Relaxed structures: Ti3Co2NiSi3

The amount of In in Ti3Co2NiSi3 was varied, by putting it in place of one Si atom (next to 4 Co, 2 Ni and 3 Ti) in cells of 36 and 18 atoms. In each cell the atoms and the lattice relaxed.

In substituting for Si (next to 4 Co, 2 Ni and 3 Ti) in Ti3Co2NiSi3 (Amm2), 16.7% In, relaxed in PBEsol (Quantum ESPRESSO):
{"group": "Imm2", "cell": {"a": 7.659, "b": 10.295, "c": 6.027}, "sites": [["Co", "8e", 0.2327, 0.3758, 0.8801], ["In", "2a", 0, 0, 0.2462], ["Ni", "4c", 0.2308, 0.5, 0.5022], ["Si", "2b", 0, 0.5, 0.7505], ["Si", "8e", 0.2496, 0.3327, 0.2509], ["Ti", "2a", 0, 0, 0.705], ["Ti", "2b", 0, 0.5, 0.1853], ["Ti", "4d", 0, 0.234, 0.0163], ["Ti", "4d", 0, 0.2754, 0.5261]]}
